Computed properties of LaPd4Sn6 (I-42m)

The starting structure is a calculated one from the Open Quantum Materials Database.

How was it computed?
r2SCAN: meta-GGA DFT (our DFT code), gave the structure
HSE06: hybrid DFT (our DFT code), at the r2SCAN geometry
PBEsol: plane-wave DFT (our DFT code), relaxed for itself
MACE-MPA-0: machine-learned potential, relaxed for itself

Computing times, on virtual CPUs of a shared AMD EPYC server
Method | k-points | One run
r2SCAN (our DFT code) | 6×6×6 | 81 s on 2 CPUs
r2SCAN (VASP) | 6×6×6 | not given
PBEsol (our DFT code) | 6×6×6 | 71 s on 1 CPU
r2SCAN+D3(BJ) (our DFT code) | 6×6×6 | 60 s on 1 CPU
HSE06 (our DFT code) | 6×6×6 | 1.9 min on 12 CPUs
HISS (our DFT code) | 6×6×6 | 1.7 min on 12 CPUs
MACE-MPA-0 | n/a | under 1 s on 1 CPU
One run is the wall time to compute the 11-atom cell from scratch, at fixed geometry with those k-points, plus any analysis of its bands, orbitals and charges, which differs between methods.

HSE06 tends to make a metal's bands too wide and its moments too large, so a GGA is often nearer to measurement. The density of states is a broadened average over interpolated bands, and can be 20% or more from the value at the Fermi level itself.

Where are the atoms?
The crystal is tetragonal (I-42m). Its primitive cell in POSCAR format:
LaPd4Sn6
1.0
-3.5245 3.5245 5.0291
3.5245 -3.5245 5.0291
3.5245 3.5245 -5.0291
Pd Sn La
4 6 1
Direct
0.5735 0.5735 0.3337
0.4265 0.7602 0
0.2398 0.2398 0.6663
0.7602 0.4265 0
0.5 0 0.5
0 0.5 0.5
0.8834 0.8834 0.3893
0.1166 0.5059 0
0.4941 0.4941 0.6107
0.5059 0.1166 0
0 0 0

What is known of its stability?
At 0 K, PBEsol finds no imaginary vibration at the zone centre.

What does the calculation predict?
Property | r2SCAN | HSE06 | PBEsol | MACE-MPA-0
Formation energy (eV/atom) | −0.498 | n/a | −0.550 | −0.532
Volume per atom (Å³) | 22.72 | n/a | 22.15 | 23.45
Bulk modulus (GPa) | n/a | n/a | 94 | 71
Density of states within 0.4 eV of E_F (states/eV per atom) | 0.47 | 0.41 | 0.52 | n/a
Shear modulus (GPa) | n/a | n/a | 19 | 19
Debye temperature from elasticity (K) | n/a | n/a | 179 | 176
Highest phonon at Γ (cm⁻¹) | n/a | n/a | 213 | 181

It has no band gap in r2SCAN, and the states at the Fermi level are mainly Sn p and Pd d. It has none in HSE06 or HISS either.